K3NaH4S4 (P1)

This crystal was built from LiHS (Pmc21) by replacing Li by K, then replacing 25% of the K by Na in an ordered pattern.

Structure relaxed by PBEsol in the program VASP. Also run on that structure: G0W0@HSE06 (VASP).

Computing times, on virtual CPUs of a shared AMD EPYC server
Method | k-points | One run
PBEsol (VASP) | 3×5×3 | not given
r2SCAN (VASP) | 3×5×3 | not given
TASK (VASP) | 3×5×3 | not given
HSE06 (Quantum ESPRESSO) | 2×3×2 | 5 min on 16 CPUs
DD-r2SCANH (VASP) | 2×3×2 | not given
G0W0@HSE06 (VASP) | 1×2×1 | not given
evGW0@r2SCAN (VASP) | 1×2×1 | not given
G0W0+BSE (VASP) | 3×5×2 | not given
One run is the wall time to compute the 12-atom cell from scratch, at fixed geometry with those k-points, plus any analysis of its bands, orbitals and charges, which differs between methods. One run of DD-r2SCANH (VASP) leaves out the run for its permittivity. The time of a method with +BSE in its name includes its semilocal bands and screening, but not the run whose gap it borrows.

The G0W0@HSE06 gap is rough, as its basis and k-mesh aren't fully converged. The formation energy's elemental references include the S8 molecule. Optical values are for the mean permittivity over polarisations, from direct transitions, broadened by 0.1 eV or more, and lack excitons, local fields and phonons. They have a k-mesh of their own (4×8×4), which can leave them a few per cent off. For G0W0@HSE06 they come from the transitions of PBEsol, all moved by the difference between the direct gaps, which can jump by a few tenths of an eV where that gap changes its k-point or its bands. The onset of absorption is not the band gap. In tests on known crystals, it was typically 23% too low in PBEsol and 8% too low in r2SCAN.

data_K3NaH4S4
_symmetry_space_group_name_H-M 'P1'
_symmetry_Int_Tables_number 1
_cell_length_a 4.531
_cell_length_b 8.178
_cell_length_c 9.059
_cell_angle_alpha 90.4
_cell_angle_beta 90.9
_cell_angle_gamma 90.3
loop_
_atom_site_label
_atom_site_fract_x
_atom_site_fract_y
_atom_site_fract_z
H1 0.001 0.0062 0.92
H2 0.0034 0.9602 0.4144
H3 0.8569 0.5205 0.4864
H4 0.1457 0.5215 0.02
Na1 0.5036 0.7361 0.2548
K1 0.5086 0.2289 0.247
K2 0.4929 0.2712 0.7524
K3 0.4882 0.7598 0.7509
S1 0.9908 0.0162 0.7706
S2 0.0062 0.953 0.2648
S3 0.5582 0.5104 0.4876
S4 0.4445 0.5158 0.0162

Property | PBEsol | G0W0@HSE06
Band gap (eV) | 3.01 | 5.94
Formation energy (eV/atom) | −0.733 | n/a
Volume per atom (Å³) | 27.97 | n/a
Onset of strong absorption (10 per μm), in eV | 4.98 | 6.98

In PBEsol the gap is direct; the valence edge is mainly S p. The self-consistent evGW0@r2SCAN in the program VASP gives a band gap of 6.05 eV. LDA in the program GPAW has no result, as its relaxation didn't settle in 14 steps. LDA in the program Quantum ESPRESSO has no result, as its relaxation didn't settle in 14 steps. Excitons were added by the Bethe-Salpeter equation (G0W0+BSE, in VASP), on PBEsol bands moved rigidly to the gap of G0W0@HSE06. In tests, such excitons' binding energies lay up to 35% above those of published calculations. The ions are held still. In a polar crystal their screening weakens the real binding, at times severalfold if it is well under 1 eV. The equation's k-mesh and limited bands can put its refractive index 5% off, or 10% near the absorption edge. Too narrow a borrowed gap puts the excitons too low by as much, and an index too high. In G0W0+BSE, the lowest direct exciton's binding energy is 1.33 eV, the lowest bright exciton's energy is 4.72 eV, the onset of strong absorption is 4.56 eV and the mean refractive index at 589 nm is 1.63. The binding energy counts from the smallest direct gap, and that exciton is dark or weak.

At 0 K, the machine-learned potential PET-OMAD-S finds it unstable, with imaginary vibration in a supercell of 24 atoms (down to 26i cm⁻¹). Its PBEsol energy of mixing from KHS and NaHS in the Pmc21 structure is +5 meV/atom.